Relaxed structures: B5N2P2As

One point defect at a time was put into B5N2P2As: B vacancy (site 2 of 5); P-on-B antisite (site 3 of 5); As vacancy. The perfect cell has 40 atoms. Its lattice was held, and the atoms relaxed.

A neutral B vacancy (site 2 of 5) in B5N2P2As (Cm), 40-atom cell, relaxed in PBE (VASP) (doubtful: the result may have an error that comes from the set-up or the analysis):
39
Lattice="-1.158 6.0239 4.1066 1.158 6.0239 -4.1066 -6.6244 -1.506 -4.0969" pbc="T T T"
As -4.322 4.733 -6.758
B -4.401 3.124 -5.413
B -1.748 6.023 -4.722
N -3.321 3.028 -4.302
N -3.167 6.023 -4.128
B 0.839 6.042 -4.098
B -3.614 1.484 -3.49
B -3.581 4.63 -3.486
N -0.632 6.036 -3.549
B -3.582 7.388 -3.511
As -5.495 1.298 -2.662
As -5.465 4.473 -2.691
B -0.805 4.525 -2.672
B -0.841 7.528 -2.721
As -5.461 7.577 -2.688
P -2.581 1.495 -1.847
P -2.565 4.516 -1.835
P -2.571 7.532 -1.822
P -2.572 10.549 -1.843
B -5.56 2.895 -1.306
B -5.573 6.025 -1.346
P 0.139 7.537 -1.053
P 0.255 4.528 -1.024
P 0.259 10.53 -1.025
B -2.925 3.009 -0.675
B -2.916 6.014 -0.666
B -2.934 9.047 -0.664
N -4.468 2.997 -0.199
N -4.475 6.022 -0.205
B -0.352 2.996 0.001
B -0.389 6.023 0.009
B -0.396 9.043 0.011
N -1.842 2.997 0.538
B -4.762 4.542 0.621
N -1.86 6.005 0.56
N -1.865 9.066 0.558
B -1.973 4.515 1.434
B -1.987 7.533 1.419
P -0.916 7.533 3.032

A neutral P-on-B antisite (site 3 of 5) in B5N2P2As (Cm), 40-atom cell, relaxed in PBE (VASP):
40
Lattice="-1.158 6.0239 4.1066 1.158 6.0239 -4.1066 -6.6244 -1.506 -4.0969" pbc="T T T"
As -4.297 4.508 -6.671
B -4.397 2.919 -5.406
B -4.432 6.112 -5.438
B -1.735 6.104 -4.761
N -3.284 2.552 -4.375
N -3.308 6.412 -4.314
B 0.826 6.023 -4.058
P -3.579 4.662 -3.714
B -3.589 1.344 -3.511
N -0.669 6.031 -3.545
B -3.606 7.7 -3.473
As -5.474 1.518 -2.685
B -0.802 4.51 -2.67
As -5.493 7.525 -2.676
B -0.808 7.491 -2.676
As -5.567 4.542 -2.596
P -2.56 1.518 -1.854
P -2.541 4.536 -1.804
P -2.547 7.525 -1.846
P -2.63 10.536 -1.772
B -5.563 3.01 -1.331
B -5.586 6.034 -1.303
P 0.239 1.516 -1
P 0.252 4.512 -1.018
P 0.235 7.538 -1.033
P 0.243 10.543 -1.022
B -2.946 3.022 -0.657
B -2.933 6.018 -0.644
B -2.936 8.948 -0.636
N -4.492 3.086 -0.166
N -4.487 5.922 -0.162
B -0.385 3.028 0.024
B -0.374 6.025 0.012
B -0.37 9.028 0.008
N -1.868 3.025 0.556
B -4.77 4.515 0.644
N -1.858 6.029 0.567
N -1.843 9.028 0.572
B -1.965 7.555 1.449
B -2.008 4.527 1.461

A neutral As vacancy in B5N2P2As (Cm), 40-atom cell, spin-polarized, relaxed in PBE (VASP):
39
Lattice="-1.158 6.0239 4.1066 1.158 6.0239 -4.1066 -6.6244 -1.506 -4.0969" pbc="T T T"
B -4.382 3.488 -5.413
B -4.389 5.544 -5.415
B -1.805 6.022 -4.767
N -3.325 3.064 -4.261
N -3.337 5.967 -4.264
B 0.716 6.026 -4.249
N -0.679 6.022 -3.569
B -3.64 1.537 -3.467
B -3.64 7.522 -3.467
B -3.598 4.517 -3.429
As -5.49 4.517 -2.657
B -0.78 4.526 -2.677
B -0.799 7.517 -2.667
As -5.472 1.267 -2.618
As -5.472 7.769 -2.619
P -2.587 1.508 -1.844
P -2.532 4.519 -1.832
P -2.578 7.531 -1.848
P -2.644 10.538 -1.848
B -5.584 2.939 -1.36
B -5.578 6.097 -1.356
P 0.253 1.516 -1.02
P 0.282 4.57 -1.024
P 0.274 7.476 -1.025
P 0.235 10.533 -1.024
B -2.888 3.022 -0.67
B -2.904 6.016 -0.667
B -2.937 9.037 -0.651
N -4.492 3.066 -0.196
N -4.491 5.966 -0.198
B -0.32 3.016 0.021
B -0.397 6.023 0.03
B -0.325 9.031 0.016
N -1.831 3.017 0.548
B -4.561 4.514 0.516
N -1.828 9.035 0.54
N -1.868 6.023 0.567
B -1.992 4.513 1.421
B -1.974 7.534 1.439
